Cubic Fe12Si3Ge from first principles

Fe12Si3Ge was modelled from Fe3Ge (Fm-3m) by replacing 75% of the Ge by Si in an ordered pattern.

How was it computed?
VASP relaxed the cell in PBEsol, with PBE PAW potentials (Si, Fe, Ge_d), a 500 eV cutoff, Gaussian smearing of 0.1 eV. A copy was also relaxed with the machine-learned potential SevenNet-0.

Computing times, on virtual CPUs of a shared Intel Xeon server
Method | k-points | One run
PBEsol (VASP) | 6×6×6 | not given
TM (VASP) | 6×6×6 | not given
MS2 (VASP) | 6×6×6 | not given
SevenNet-0 | n/a | under 1 s on 1 CPU
PBEsol+DMFT (w2dynamics) | 8×8×8 | 14 min on 8 CPUs
One run is the wall time to compute the 16-atom cell from scratch, at fixed geometry with those k-points, plus any analysis of its bands, orbitals and charges, which differs between methods. DMFT's k-points and times are for primitive cells, which can have fewer atoms, and one run covers its bands and all the iterations of its loop.

The orbital moments come from the runs for the magnetic anisotropy, which add spin-orbit coupling to each method's collinear density on a finer k-mesh than the one listed (in the first method, 8×8×8), with the spins along a cube axis. The element is Fe. Such a moment is a mean over its atoms, is positive along an atom's spin, and counts only what lies near the atom, in a way that differs between programs. In tests, PBEsol's were about right for Ni, but 25 to 40% below the measured ones for Fe and Co. The spins were started parallel, and another order may lie lower.

Where are the atoms?
The crystal is cubic (Pm-3m). Its primitive cell in extended XYZ format, in Å:
16
Lattice="-5.557 0 0 0 0 5.557 0 5.557 0" pbc="T T T"
Fe 0 0 0
Fe 0 2.778 2.778
Fe -2.778 2.778 0
Fe -2.778 0 2.778
Fe -4.153 1.375 1.403
Fe -4.153 4.182 4.153
Fe -1.403 4.182 1.403
Fe -1.403 1.375 4.153
Fe -1.403 4.182 4.153
Fe -1.403 1.375 1.403
Fe -4.153 1.375 4.153
Fe -4.153 4.182 1.403
Si -2.778 2.778 2.778
Si -2.778 0 0
Si 0 0 2.778
Ge 0 2.778 0

What is known of its stability?
At 0 K, SevenNet-0 finds no imaginary vibration at the zone centre.

What does the calculation predict?
Formation energy (eV/atom): PBEsol gives −0.335, SevenNet-0 gives −0.325
Spin moment per atom (μB): PBEsol gives 1.21
Volume per atom (Å³): PBEsol gives 10.72, SevenNet-0 gives 11.22
Orbital moment of the most magnetic element (μB): PBEsol gives 0.027

It has no band gap in PBEsol, and the states at the Fermi level are mainly Fe d. Dynamical mean-field theory (PBEsol+DMFT in w2dynamics; U = 6.6 eV and J = 0.82 eV on Fe d) describes the paramagnet at 600 K. Such results depend on U and J. The paramagnet is a bad metal, in which d electrons of Fe scatter too strongly to form quasiparticles, so it has no mass enhancement. It has unscreened d moments of up to 2.3 μB.